Relaxed structures: SrIn2SbP

A uniaxial stress strained SrIn2SbP along [0001]. Positive strain is tensile. Indices refer to the conventional cell of the ordered crystal (P63mc). The atoms and the rest of the lattice relaxed, so that the only stress is the imposed one.

SrIn2SbP (P63mc), +0.5% uniaxial strain along [0001], relaxed in PBE (VASP):
{"group": "P6_3mc", "cell": {"a": 4.381, "c": 18.711}, "sites": [["In", "2b", "1/3", "2/3", 0.1797], ["In", "2b", "1/3", "2/3", 0.3312], ["P", "2b", "1/3", "2/3", 0.8908], ["Sb", "2b", "1/3", "2/3", 0.61], ["Sr", "2a", 0, 0, 0.4884]]}

SrIn2SbP (P63mc), +1% uniaxial strain along [0001], relaxed in PBE (VASP):
{"group": "P6_3mc", "cell": {"a": 4.376, "c": 18.804}, "sites": [["In", "2b", "1/3", "2/3", 0.1799], ["In", "2b", "1/3", "2/3", 0.331], ["P", "2b", "1/3", "2/3", 0.8907], ["Sb", "2b", "1/3", "2/3", 0.6101], ["Sr", "2a", 0, 0, 0.4883]]}

SrIn2SbP (P63mc), +1.5% uniaxial strain along [0001], relaxed in PBE (VASP):
{"group": "P6_3mc", "cell": {"a": 4.371, "c": 18.897}, "sites": [["In", "2b", "1/3", "2/3", 0.1801], ["In", "2b", "1/3", "2/3", 0.3308], ["P", "2b", "1/3", "2/3", 0.8906], ["Sb", "2b", "1/3", "2/3", 0.6102], ["Sr", "2a", 0, 0, 0.4882]]}

SrIn2SbP (P63mc), +1.5% uniaxial strain along [0001], other dimensions held, relaxed in PBE (VASP):
{"group": "P6_3mc", "cell": {"a": 4.386, "c": 18.897}, "sites": [["In", "2b", "1/3", "2/3", 0.1799], ["In", "2b", "1/3", "2/3", 0.3309], ["P", "2b", "1/3", "2/3", 0.8907], ["Sb", "2b", "1/3", "2/3", 0.6103], ["Sr", "2a", 0, 0, 0.4881]]}
